Relaxed structures: In3As2Sb

In In3As2Sb, one Sb atom in 4 (site 1 of 2) was replaced by Ge, Se or Te. All runs used one cell of 24 atoms, in which the atoms and the lattice relaxed.

Ge substituting for Sb (site 1 of 2) in In3As2Sb (Pm), 1 in 4, relaxed in PBE:
24
Lattice="-7.7545 -4.4101 -0.0169 7.7545 -4.4101 0.0169 0.0238 4.4101 10.9687" pbc="T T T"
In 0.069 -8.685 0.114
In 0.069 -4.545 0.114
As -3.924 -2.205 2.647
As 3.837 -2.205 2.666
As 0.033 -4.417 2.789
As 0.033 0.006 2.789
In -2.593 -4.409 3.476
In 5.162 -4.411 3.493
In -6.438 -2.205 3.69
In 1.315 -2.205 3.677
Sb -2.589 -4.366 6.325
Sb -2.589 -0.044 6.325
As -6.41 -2.205 6.389
As 1.314 -2.205 6.39
In -1.172 2.205 7.27
In 2.513 -4.393 7.38
In 2.513 -0.017 7.38
In -1.135 -2.205 7.466
As -5.185 -0.02 10.05
Ge -1.29 -2.205 10.097
As 2.569 0.02 10.067
Sb -1.246 2.205 10.098
In -3.837 -2.205 10.923
In 3.781 -2.205 10.944

Se substituting for Sb (site 1 of 2) in In3As2Sb (Pm), 1 in 4, relaxed in PBE:
24
Lattice="-7.7891 -4.4743 0.0081 7.7891 -4.4743 -0.0081 -0.0115 4.4743 10.9277" pbc="T T T"
In 3.778 -6.711 0.018
In 3.787 -2.237 0.012
In -7.68 -4.469 0.132
In 0.109 -4.48 0.123
As -3.939 -2.237 2.698
As 3.874 -2.237 2.694
As 0.02 -4.495 2.794
As 0.02 0.021 2.794
In -2.606 -4.461 3.474
In 5.183 -4.487 3.465
In 1.302 -2.237 3.625
In -6.471 -2.237 3.675
Sb -2.632 -4.467 6.336
Sb -2.632 -0.007 6.336
As -6.45 -2.237 6.375
As 1.301 -2.237 6.364
In -1.18 2.237 7.21
In 2.488 -4.464 7.32
In -1.199 -2.237 7.287
In 2.488 -0.011 7.32
As -5.22 0.012 10.021
As 2.569 -0.012 10.013
Sb -1.323 2.237 10.046
Se -1.294 -2.237 10.089

Te substituting for Sb (site 1 of 2) in In3As2Sb (Pm), 1 in 4, relaxed in PBE:
24
Lattice="-7.8203 -4.4995 0.0059 7.8203 -4.4995 -0.0059 -0.0084 4.4995 10.9999" pbc="T T T"
In 3.792 -6.749 0.041
In 3.7 -2.25 0.045
In 0.157 -4.421 0.177
In 0.157 -0.079 0.177
As -3.951 -2.25 2.723
As 3.877 -2.25 2.717
As 0.029 -4.507 2.842
As 0.029 0.007 2.842
In -2.62 -4.494 3.485
In 5.2 -4.505 3.479
In -6.493 -2.25 3.696
In 1.32 -2.25 3.687
Sb -2.651 -4.522 6.35
As -6.479 -2.25 6.409
As 1.341 -2.25 6.41
Sb -2.651 0.023 6.35
In -1.206 -2.25 7.168
In -1.175 2.25 7.266
In 2.496 -4.506 7.368
In 2.496 0.006 7.368
Te -1.303 -2.25 10.132
As -5.235 0.02 10.082
As 2.586 -0.02 10.076
Sb -1.33 2.25 10.115
